NaNiTiF6 (P321)

The starting structure is that of LiMnTiF6 (P321), with Mn replaced by Ni, and Li replaced by Na.

Method
VASP relaxed the atoms and the lattice in PBE+U, with PBE PAW potentials (F, Na_pv, Ti_pv, Ni_pv), a 520 eV cutoff, Gaussian smearing of 0.05 eV, U = 6.2 eV on Ni d and 3×3×5 k-points along the computed cell's own vectors. r2SCAN was run once at that geometry, with no U, from the same starting spins. The spins are collinear and spin–orbit coupling is left out, so no moment has an orbital part. An atom's moment is the part within a sphere round it, so the atoms' moments needn't add up to the cell's. In a test, such moments on V to Ni lay typically 0.2 to 0.4 μB from measured ordered moments. In a test, a search of spin orders like the one below ended with antiparallel spins for three in four known antiferromagnets, and with parallel ones for seven in eight ferromagnets.

Computing times, on virtual CPUs of a shared Intel Xeon server
Method | k-points | Work | Runs | Total CPU time
PBE+U (VASP) | 3×3×5 | 1 cell of 27 atoms, relaxed | 7 | 18 h
r2SCAN (VASP) | 3×3×5 | 1 cell of 27 atoms, fixed geometry | 1 | 97 min
A total includes any relaxation, mostly from another method's geometry, and further runs for band edges, spin states, other properties or references, whose cells and meshes can differ.

The PBE+U formation energy is against the pure elements, each relaxed by the same method but with no U on Ni. It includes the fitted corrections of Wang et al. (2021) that the Materials Project uses: −0.462 eV for each F and −2.541 eV for each Ni. In a test on known compounds, such values lay typically 0.05 eV per atom from measured enthalpies, and over 0.18 in one case of ten. It doesn't show whether the crystal is stable against other compounds.

Results
Net spin moment of the 27-atom cell: PBE+U gives 3.00 μB, r2SCAN gives 3.00 μB
Formation energy: PBE+U gives −3.035 eV/atom
Volume: PBE+U gives 12.28 Å³ per atom

In PBE+U the state given has antiparallel spins that don't cancel, and a gap at the computed k-points. Its spins started with sizes of 0.6 μB on Ti and 3 μB on Ni. The crystal was first relaxed from a start with parallel spins, and two other patterns of signs were then tried at that geometry. The lower lay 9 meV per atom of Ni or Ti below the first state, so it was relaxed in its turn and is the one given. The first had parallel spins, with a net moment of 9.00 μB for this cell. So small a difference leaves the true order open. The relaxation kept the symmetry of the atoms and their starting spins. Any distortions of under 0.02 Å were then averaged out.

Structure
The crystal is trigonal (P321). Its 27-atom cell in extended XYZ format, in Å:
27
Lattice="9.0876 0 0 -4.5438 7.8701 0 0 0 4.6341" pbc="T T T"
F 1.656 0.986 1.134
F 6.197 1.644 3.454
F 4.566 4.545 3.454
F 2.869 1.682 3.454
F 1.653 6.226 1.18
F 0.022 3.326 1.18
F 4.569 5.943 1.134
F -2.888 6.885 3.5
F 7.406 0.941 1.134
F 0.026 1.927 3.5
F 1.731 4.423 3.447
F 2.862 6.929 3.5
F 2.965 3.71 1.187
F -0.152 7.158 3.447
F -1.579 4.16 3.447
F 6.275 3.447 1.187
F 4.392 0.712 1.187
F -1.675 6.188 1.18
Na 0 0 0
Na 0 5.247 2.29
Na 4.544 2.623 2.344
Ti 2.878 0 2.317
Ti 3.105 5.378 2.317
Ti -1.439 2.492 2.317
Ni 5.9 0 0
Ni 1.594 2.761 0
Ni -2.95 5.109 0

Spin moments in μB, in the same order of atoms:
PBE+U: 0.02 0.01 0.01 0.01 0.01 0.01 0.02 0.02 0.02 0.02 0.02 0.02 0.02 0.02 0.02 0.02 0.02 0.01 0.00 0.00 0.00 −0.88 −0.88 −0.88 1.84 1.84 1.84
r2SCAN: 0.03 0.02 0.02 0.02 0.02 0.02 0.03 0.03 0.03 0.03 0.03 0.03 0.03 0.03 0.03 0.03 0.03 0.02 0.00 0.00 0.00 −0.86 −0.86 −0.86 1.74 1.74 1.74